Relaxed structures: CoVSe4

In CoVSe4 at 5 GPa, every Co atom was replaced by Al, Cr, Ni or In. Each began in the structure of CoVSe4, and the atoms and the lattice relaxed at 5 GPa within its symmetry.

AlVSe4 (Cmmm), at 5 GPa, relaxed in LDA (VASP):
{"group": "Cmmm", "cell": {"a": 8.082, "b": 8.309, "c": 3.458}, "sites": [["Al", "2a", 0, 0, 0], ["Se", "4h", 0.2046, 0, 0.5], ["Se", "4i", 0, 0.2995, 0], ["V", "2c", 0, 0.5, 0.5]]}

CrVSe4 (Cmmm), at 5 GPa, spin-polarized, relaxed in LDA (VASP):
{"group": "Cmmm", "cell": {"a": 8.09, "b": 8.131, "c": 3.279}, "sites": [["Cr", "2a", 0, 0, 0], ["Se", "4h", 0.2046, 0, 0.5], ["Se", "4i", 0, 0.29, 0], ["V", "2c", 0, 0.5, 0.5]]}

NiVSe4 (Cmmm), at 5 GPa, relaxed in LDA (VASP):
{"group": "Cmmm", "cell": {"a": 7.809, "b": 7.965, "c": 3.428}, "sites": [["Ni", "2a", 0, 0, 0], ["Se", "4h", 0.1987, 0, 0.5], ["Se", "4i", 0, 0.2923, 0], ["V", "2c", 0, 0.5, 0.5]]}

InVSe4 (Cmmm), at 5 GPa, spin-polarized, relaxed in LDA (VASP):
{"group": "Cmmm", "cell": {"a": 8.332, "b": 8.435, "c": 3.713}, "sites": [["In", "2a", 0, 0, 0], ["Se", "4h", 0.2159, 0, 0.5], ["Se", "4i", 0, 0.3165, 0], ["V", "2c", 0, 0.5, 0.5]]}
